Relaxed structures: HfNCl

In strained HfNCl, one N atom in 8 was replaced by C or O. All runs used one cell of 24 atoms, in which the atoms and the lattice normal to the strained plane relaxed.

C substituting for N in HfNCl (R-3m), under +1.6% of biaxial strain in the (0001) plane (on the ordered crystal's own axes), 1 in 8, spin-polarized, relaxed in PBE+D3(BJ):
{"group": "R3m", "cell": {"a": 7.262, "c": 27.436}, "sites": [["C", "3a", 0, 0, 0.2002], ["Cl", "3a", 0, 0, 0.3883], ["Cl", "3a", 0, 0, 0.6131], ["Cl", "9b", 0.1667, 0.3334, 0.9458], ["Cl", "9b", 0.1673, 0.3346, 0.721], ["Hf", "3a", 0, 0, 0.1189], ["Hf", "3a", 0, 0, 0.8799], ["Hf", "9b", 0.1671, 0.3342, 0.4531], ["Hf", "9b", 0.1699, 0.3398, 0.2138], ["N", "3a", 0, 0, 0.8015], ["N", "9b", 0.0009, 0.5004, 0.8017], ["N", "9b", 0.1675, 0.335, 0.5307]]}

O substituting for N in HfNCl (R-3m), under +1.6% of biaxial strain in the (0001) plane (on the ordered crystal's own axes), 1 in 8, relaxed in PBE+D3(BJ):
{"group": "R3m", "cell": {"a": 7.262, "c": 27.282}, "sites": [["Cl", "3a", 0, 0, 0.3889], ["Cl", "3a", 0, 0, 0.6123], ["Cl", "9b", 0.1669, 0.3338, 0.7204], ["Cl", "9b", 0.17, 0.34, 0.9449], ["Hf", "3a", 0, 0, 0.1172], ["Hf", "3a", 0, 0, 0.8796], ["Hf", "9b", 0.0006, 0.5003, 0.1207], ["Hf", "9b", 0.1691, 0.3383, 0.2132], ["N", "3a", 0, 0, 0.8018], ["N", "9b", 0.0021, 0.501, 0.1989], ["N", "9b", 0.0069, 0.5035, 0.8023], ["O", "3a", 0, 0, 0.1986]]}
